Crystal record: Al8P5Sb3 (Pm)

Al8P5Sb3 was derived from Ga8P5Sb3 (Pm; itself made from GaP by substitution) by replacing Ga by Al.

Method
r2SCAN: meta-GGA DFT (our DFT code), gave the structure
HSE06: hybrid DFT (VASP), at the r2SCAN geometry
PBEsol: plane-wave DFT (our DFT code), relaxed for itself

Computing times, on virtual CPUs of a shared Intel Xeon server
Method | k-points | One run
r2SCAN (our DFT code) | 4×6×2 | 1.8 min on 1 CPU
PBEsol (our DFT code) | 4×6×2 | 78 s on 1 CPU
r2SCAN+SOC (our DFT code) | 4×6×2 | 4.1 min on 2 CPUs
TASK (VASP) | 4×6×2 | not given
HSE06 (VASP) | 2×4×1 | not given
ωB97X (VASP) | 2×4×1 | not given
One run is the wall time to compute the 16-atom cell from scratch, at fixed geometry with those k-points, plus any analysis of its bands, orbitals and charges, which differs between methods.

Spin-orbit coupling is left out of the properties listed below, though the crystal holds Sb. The formation energy's elemental references include orthorhombic P.

Structure
The crystal is monoclinic (Pm). Its primitive cell in extended XYZ format, in Å:
16
Lattice="6.6363 0 0.0002 0 4.04 0 0.0005 0 14.0448" pbc="T T T"
P 5.825 0 2.331
P 2.506 2.02 1.386
P 2.484 0 4.648
P 5.831 0 9.249
P 2.521 2.02 8.13
Al 3.385 0 2.423
Al 0.095 2.02 1.362
Al 3.129 2.02 5.806
Al 0.1 0 4.511
Al 3.426 0 9.149
Al 0.11 2.02 8.284
Al 3.156 2.02 13.13
Al 6.48 0 11.515
Sb 5.781 2.02 5.838
Sb 5.76 2.02 12.964
Sb 2.453 0 11.634

Properties
Method | Band gap (eV) | Formation energy (eV/atom) | Volume per atom (Å³) | Bulk modulus (GPa)
r2SCAN | 0.76 | −0.497 | 23.53 | n/a
HSE06 | 1.07 | n/a | n/a | n/a
PBEsol | 0.36 | −0.348 | 23.34 | 71

In r2SCAN the gap is direct; the valence edge is mainly Sb p. ωB97X typically makes a semiconductor's gap 4.2 eV too wide. The hybrid ωB97X in the program VASP disagrees on the band gap, giving 5.29 eV.

Stability
At 0 K, r2SCAN finds no imaginary vibration at the zone centre.